Relaxed structures: TaPt

In TaPt, one Pt atom in 16 was replaced by Co, Ni or Pd. All runs used one cell of 32 atoms, in which the atoms and the lattice relaxed.

TaPt (P4/nmm), relaxed in PBEsol:
{"group": "P4/nmm", "origin": 2, "cell": {"a": 3.335, "c": 5.909}, "sites": [["Pt", "2c", 0.25, 0.25, 0.3651], ["Ta", "2c", 0.25, 0.25, 0.8518]]}

TaPt (P4/nmm), relaxed in r2SCAN+rVV10:
{"group": "P4/nmm", "origin": 2, "cell": {"a": 3.335, "c": 5.947}, "sites": [["Pt", "2c", 0.25, 0.25, 0.3645], ["Ta", "2c", 0.25, 0.25, 0.8511]]}

Co substituting for Pt in TaPt (P4/nmm), 1 in 16, relaxed in r2SCAN:
{"group": "I4mm", "cell": {"a": 9.424, "c": 11.932}, "sites": [["Co", "2a", 0, 0, 0.5476], ["Pt", "2a", 0, 0, 0.0568], ["Pt", "4b", 0, 0.5, 0.0576], ["Pt", "8c", 0.2498, 0.2498, 0.5574], ["Pt", "8d", 0, 0.2428, 0.6909], ["Pt", "8d", 0, 0.2502, 0.1937], ["Ta", "2a", 0, 0, 0.3021], ["Ta", "2a", 0, 0, 0.8019], ["Ta", "4b", 0, 0.5, 0.3008], ["Ta", "8c", 0.2494, 0.2494, 0.8007], ["Ta", "8d", 0, 0.2436, 0.4515], ["Ta", "8d", 0, 0.2512, 0.9496]]}

Co substituting for Pt in TaPt (P4/nmm), 1 in 16, relaxed in PBEsol:
{"group": "I4mm", "cell": {"a": 9.395, "c": 11.817}, "sites": [["Co", "2a", 0, 0, 0.5487], ["Pt", "2a", 0, 0, 0.0572], ["Pt", "4b", 0, 0.5, 0.0581], ["Pt", "8c", 0.2499, 0.2499, 0.558], ["Pt", "8d", 0, 0.2433, 0.6905], ["Pt", "8d", 0, 0.2502, 0.193], ["Ta", "2a", 0, 0, 0.3024], ["Ta", "2a", 0, 0, 0.802], ["Ta", "4b", 0, 0.5, 0.3013], ["Ta", "8c", 0.2495, 0.2495, 0.8012], ["Ta", "8d", 0, 0.2437, 0.4511], ["Ta", "8d", 0, 0.2511, 0.9491]]}

Co substituting for Pt in TaPt (P4/nmm), 1 in 16, relaxed in r2SCAN+rVV10:
{"group": "I4mm", "cell": {"a": 9.397, "c": 11.887}, "sites": [["Co", "2a", 0, 0, 0.5481], ["Pt", "2a", 0, 0, 0.0571], ["Pt", "4b", 0, 0.5, 0.058], ["Pt", "8c", 0.2499, 0.2499, 0.5577], ["Pt", "8d", 0, 0.2428, 0.6906], ["Pt", "8d", 0, 0.2502, 0.1933], ["Ta", "2a", 0, 0, 0.3021], ["Ta", "2a", 0, 0, 0.8019], ["Ta", "4b", 0, 0.5, 0.3009], ["Ta", "8c", 0.2494, 0.2494, 0.8008], ["Ta", "8d", 0, 0.2437, 0.4514], ["Ta", "8d", 0, 0.2512, 0.9495]]}

Ni substituting for Pt in TaPt (P4/nmm), 1 in 16, relaxed in r2SCAN:
{"group": "I4mm", "cell": {"a": 9.427, "c": 11.928}, "sites": [["Ni", "2a", 0, 0, 0.5543], ["Pt", "2a", 0, 0, 0.0563], ["Pt", "4b", 0, 0.5, 0.0584], ["Pt", "8c", 0.2491, 0.2491, 0.557], ["Pt", "8d", 0, 0.2422, 0.6907], ["Pt", "8d", 0, 0.2491, 0.1932], ["Ta", "2a", 0, 0, 0.3037], ["Ta", "2a", 0, 0, 0.8029], ["Ta", "4b", 0, 0.5, 0.2997], ["Ta", "8c", 0.2497, 0.2497, 0.8003], ["Ta", "8d", 0, 0.2468, 0.4509], ["Ta", "8d", 0, 0.2511, 0.9496]]}

Ni substituting for Pt in TaPt (P4/nmm), 1 in 16, relaxed in PBEsol:
{"group": "I4mm", "cell": {"a": 9.399, "c": 11.811}, "sites": [["Ni", "2a", 0, 0, 0.5553], ["Pt", "2a", 0, 0, 0.0567], ["Pt", "4b", 0, 0.5, 0.0589], ["Pt", "8c", 0.2492, 0.2492, 0.5576], ["Pt", "8d", 0, 0.2427, 0.6903], ["Pt", "8d", 0, 0.2491, 0.1925], ["Ta", "2a", 0, 0, 0.3038], ["Ta", "2a", 0, 0, 0.8031], ["Ta", "4b", 0, 0.5, 0.3002], ["Ta", "8c", 0.2498, 0.2498, 0.8008], ["Ta", "8d", 0, 0.2467, 0.4505], ["Ta", "8d", 0, 0.251, 0.9491]]}

Ni substituting for Pt in TaPt (P4/nmm), 1 in 16, relaxed in r2SCAN+rVV10:
{"group": "I4mm", "cell": {"a": 9.399, "c": 11.884}, "sites": [["Ni", "2a", 0, 0, 0.5548], ["Pt", "2a", 0, 0, 0.0566], ["Pt", "4b", 0, 0.5, 0.0588], ["Pt", "8c", 0.2492, 0.2492, 0.5573], ["Pt", "8d", 0, 0.2422, 0.6904], ["Pt", "8d", 0, 0.2491, 0.1929], ["Ta", "2a", 0, 0, 0.3037], ["Ta", "2a", 0, 0, 0.803], ["Ta", "4b", 0, 0.5, 0.2998], ["Ta", "8c", 0.2497, 0.2497, 0.8004], ["Ta", "8d", 0, 0.2467, 0.4508], ["Ta", "8d", 0, 0.2511, 0.9495]]}

Pd substituting for Pt in TaPt (P4/nmm), 1 in 16, relaxed in r2SCAN:
{"group": "I4mm", "cell": {"a": 9.451, "c": 11.953}, "sites": [["Pd", "2a", 0, 0, 0.5595], ["Pt", "2a", 0, 0, 0.0568], ["Pt", "4b", 0, 0.5, 0.0572], ["Pt", "8c", 0.2484, 0.2484, 0.5566], ["Pt", "8d", 0, 0.2491, 0.6933], ["Pt", "8d", 0, 0.2498, 0.1926], ["Ta", "2a", 0, 0, 0.301], ["Ta", "2a", 0, 0, 0.802], ["Ta", "4b", 0, 0.5, 0.3004], ["Ta", "8c", 0.25, 0.25, 0.3001], ["Ta", "8d", 0, 0.2501, 0.9497], ["Ta", "8d", 0, 0.2502, 0.449]]}

Pd substituting for Pt in TaPt (P4/nmm), 1 in 16, relaxed in PBEsol:
{"group": "I4mm", "cell": {"a": 9.423, "c": 11.831}, "sites": [["Pd", "2a", 0, 0, 0.56], ["Pt", "2a", 0, 0, 0.0574], ["Pt", "4b", 0, 0.5, 0.0578], ["Pt", "8c", 0.2486, 0.2486, 0.5573], ["Pt", "8d", 0, 0.2491, 0.6927], ["Pt", "8d", 0, 0.2498, 0.192], ["Ta", "2a", 0, 0, 0.3014], ["Ta", "2a", 0, 0, 0.8021], ["Ta", "4b", 0, 0.5, 0.3008], ["Ta", "8c", 0.2499, 0.2499, 0.3006], ["Ta", "8d", 0, 0.2501, 0.4487], ["Ta", "8d", 0, 0.2501, 0.9493]]}

Pd substituting for Pt in TaPt (P4/nmm), 1 in 16, relaxed in r2SCAN+rVV10:
{"group": "I4mm", "cell": {"a": 9.423, "c": 11.908}, "sites": [["Pd", "2a", 0, 0, 0.5598], ["Pt", "2a", 0, 0, 0.0572], ["Pt", "4b", 0, 0.5, 0.0575], ["Pt", "8c", 0.2485, 0.2485, 0.557], ["Pt", "8d", 0, 0.2491, 0.693], ["Pt", "8d", 0, 0.2499, 0.1922], ["Ta", "2a", 0, 0, 0.3011], ["Ta", "2a", 0, 0, 0.802], ["Ta", "4b", 0, 0.5, 0.3005], ["Ta", "8c", 0.25, 0.25, 0.3002], ["Ta", "8d", 0, 0.2501, 0.9496], ["Ta", "8d", 0, 0.2501, 0.449]]}
